Relaxed structures: MgNi2O4

One point defect at a time was put into MgNi2O4: O vacancy (site 2 of 3); Ni vacancy (site 2 of 3); F interstitial. The perfect cell has 28 atoms. Its lattice was held, and the atoms relaxed.

MgNi2O4 (C2/m), spin-polarized, relaxed in PBEsol:
{"group": "C2/m", "cell": {"a": 10.007, "b": 5.804, "c": 5.807, "beta": 125.39}, "sites": [["Mg", "4i", 0.1203, 0.5, 0.372], ["Ni", "2a", 0, 0, 0], ["Ni", "2c", 0, 0, 0.5], ["Ni", "4e", 0.25, 0.25, 0], ["O", "4i", 0.2288, 0, 0.7407], ["O", "4i", 0.245, 0.5, 0.7871], ["O", "8j", 0.0177, 0.2199, 0.7797]]}

A neutral O vacancy (site 2 of 3) in MgNi2O4 (C2/m), 28-atom cell, spin-polarized, relaxed in PBEsol:
27
Lattice="0 5.804 0 -3.3622 0 4.7349 6.6453 0 4.7335" pbc="T T T"
Ni 0.047 0 0.069
Mg -0.017 2.902 1.639
Mg 1.618 0 3.224
O 4.824 2.902 3.505
O -0.035 2.902 3.571
O -0.268 0 3.729
O 4.719 0 3.702
O 2.568 1.633 3.656
O 2.568 4.171 3.656
O -2.459 1.28 3.785
O -2.459 4.524 3.785
Ni 4.151 1.444 4.724
Ni -0.877 1.452 4.733
Ni 1.614 2.902 4.681
Ni -0.877 4.352 4.733
Ni 4.151 4.36 4.724
O 0.713 1.598 5.735
O 3.506 2.902 5.732
O 0.713 4.206 5.735
O 5.738 1.258 5.782
O -1.487 2.902 5.798
O 5.738 4.546 5.782
O 3.448 0 5.926
Mg 1.585 0 6.508
Ni 4.932 0 7.131
Ni -0.021 2.902 7.064
Mg 3.358 2.902 7.709

A neutral Ni vacancy (site 2 of 3) in MgNi2O4 (C2/m), 28-atom cell, spin-polarized, relaxed in PBEsol:
27
Lattice="0 5.804 0 -3.3622 0 4.7349 6.6453 0 4.7335" pbc="T T T"
O 1.525 5.712 1.11
Mg -0.116 2.903 1.722
Ni 3.308 2.908 2.382
Mg 1.599 5.795 3.08
O 2.599 1.643 3.579
O 4.783 2.899 3.605
O 2.63 4.182 3.569
O 5.09 5.712 3.654
O -0.074 3.017 3.755
O -2.432 4.474 3.821
O -2.442 1.325 3.853
O -0.103 0.008 4.003
Ni 4.146 1.446 4.676
Ni 1.626 2.929 4.75
Ni 4.165 4.374 4.68
Ni 6.63 5.786 4.749
Ni -0.893 1.446 4.823
Ni -0.912 4.374 4.819
O 3.356 0.008 5.496
O 5.695 1.325 5.646
O 3.327 3.017 5.744
O 5.685 4.474 5.678
O 0.654 1.643 5.921
O -1.53 2.899 5.894
O 0.623 4.182 5.93
Mg 1.653 5.795 6.419
Mg 3.369 2.903 7.777

A neutral F interstitial in MgNi2O4 (C2/m), 28-atom cell, spin-polarized, relaxed in PBEsol:
29
Lattice="0 5.804 0 -3.3622 0 4.7349 6.6453 0 4.7335" pbc="T T T"
Mg -0.046 2.86 1.753
Ni -1.676 0.021 2.363
F 0.818 4.359 2.356
Mg 1.682 0.055 2.959
O -0.24 0.24 3.532
O 4.782 3.016 3.498
O 2.594 1.707 3.624
O -2.39 4.607 3.635
O 4.81 0.062 3.678
O -2.499 1.362 3.791
O -0.281 2.871 3.751
O 2.58 4.277 3.842
Ni -0.863 1.457 4.723
Ni 4.141 1.457 4.722
Ni 1.646 2.916 4.721
Ni -0.863 4.359 4.723
Ni 4.141 4.359 4.722
O 5.701 4.442 5.603
O -1.445 0.044 5.695
O 0.773 1.553 5.655
O 5.687 1.208 5.821
O 3.471 2.853 5.767
O 0.664 4.111 5.811
O -1.486 2.675 5.914
O 3.5 5.703 5.947
Mg 1.594 5.751 6.454
Ni -0.05 2.894 7.083
Mg 3.325 2.968 7.726
Ni 3.273 5.803 9.459

A neutral F interstitial in MgNi2O4 (C2/m), 28-atom cell, spin-polarized, relaxed in r2SCAN:
29
Lattice="0 5.8055 0 -3.3659 0 4.7521 6.6396 0 4.7414" pbc="T T T"
Mg -0.044 2.871 1.761
Ni -1.676 0.025 2.375
F 0.816 4.361 2.362
Mg 1.675 0.044 2.963
O 4.778 2.989 3.498
O -0.238 0.236 3.553
O 2.568 1.698 3.612
O -2.406 4.594 3.64
O 4.837 0.112 3.663
O -2.496 1.362 3.81
O -0.292 2.869 3.757
O 2.575 4.281 3.856
Ni -0.867 1.458 4.738
Ni 4.136 1.458 4.733
Ni 1.647 2.917 4.735
Ni -0.867 4.361 4.738
Ni 4.136 4.361 4.733
Ni 6.624 5.804 4.73
O 5.696 4.44 5.609
O -1.442 0.046 5.719
O 0.761 1.553 5.666
O 3.434 2.804 5.802
O 0.671 4.127 5.836
O 5.703 1.218 5.853
O -1.497 2.68 5.923
O 3.493 5.732 5.967
Mg 1.6 5.774 6.475
Ni -0.058 2.891 7.102
Mg 3.305 2.947 7.742
